Relaxed structures: HoVO4

One point defect at a time was put into HoVO4: V vacancy; Ho-on-V antisite; Ho vacancy. The perfect cell has 36 atoms. Its lattice was held, and the atoms relaxed.

A neutral Ho vacancy in HoVO4 (I41/amd), 36-atom cell, spin-polarized, relaxed in PBEsol:
{"group": "I-4m2", "cell": {"a": 7.102, "c": 18.648}, "sites": [["Ho", "2c", 0, 0.5, 0.25], ["Ho", "4e", 0, 0, 0.1673], ["Ho", "4f", 0, 0.5, 0.5795], ["O", "8i", 0, 0.1832, 0.9406], ["O", "8i", 0, 0.186, 0.2745], ["O", "8i", 0, 0.2006, 0.6165], ["O", "8i", 0, 0.312, 0.1441], ["O", "8i", 0, 0.3129, 0.8077], ["O", "8i", 0, 0.3231, 0.4759], ["V", "2a", 0, 0, 0], ["V", "2d", 0, 0.5, 0.75], ["V", "4e", 0, 0, 0.3348], ["V", "4f", 0, 0.5, 0.0832]]}
